Relaxed structures: La2O3

In La2O3, one O atom in 18 was replaced by N or F. All runs used one cell of 30 atoms, in which the atoms and the lattice relaxed.

N substituting for O in La2O3 (P6/mmm), 1 in 18, spin-polarized, relaxed in PBE:
{"group": "C2/m", "cell": {"a": 14.665, "b": 11.025, "c": 9.196, "beta": 109.92}, "sites": [["La", "8j", 0.0836, 0.1667, 0.9175], ["La", "8j", 0.0846, 0.329, 0.4151], ["La", "8j", 0.2499, 0.3337, 0.2487], ["N", "2d", 0, 0.5, 0.5], ["O", "2a", 0, 0, 0], ["O", "4e", 0.25, 0.25, 0], ["O", "4f", 0.25, 0.25, 0.5], ["O", "4i", 0.1664, 0, 0.8343], ["O", "4i", 0.1684, 0.5, 0.3298], ["O", "8j", 0.0832, 0.2503, 0.6667], ["O", "8j", 0.0836, 0.2487, 0.1644]]}

F substituting for O in La2O3 (P6/mmm), 1 in 18, relaxed in PBE:
{"group": "C2/m", "cell": {"a": 14.604, "b": 11.066, "c": 9.159, "beta": 110.04}, "sites": [["F", "2d", 0, 0.5, 0.5], ["La", "8j", 0.0837, 0.165, 0.9186], ["La", "8j", 0.0859, 0.3252, 0.413], ["La", "8j", 0.2494, 0.1657, 0.7534], ["O", "2a", 0, 0, 0], ["O", "4e", 0.25, 0.25, 0], ["O", "4f", 0.25, 0.25, 0.5], ["O", "4i", 0.1625, 0.5, 0.3342], ["O", "4i", 0.1672, 0, 0.8334], ["O", "8j", 0.0828, 0.2526, 0.6646], ["O", "8j", 0.0845, 0.2474, 0.169]]}
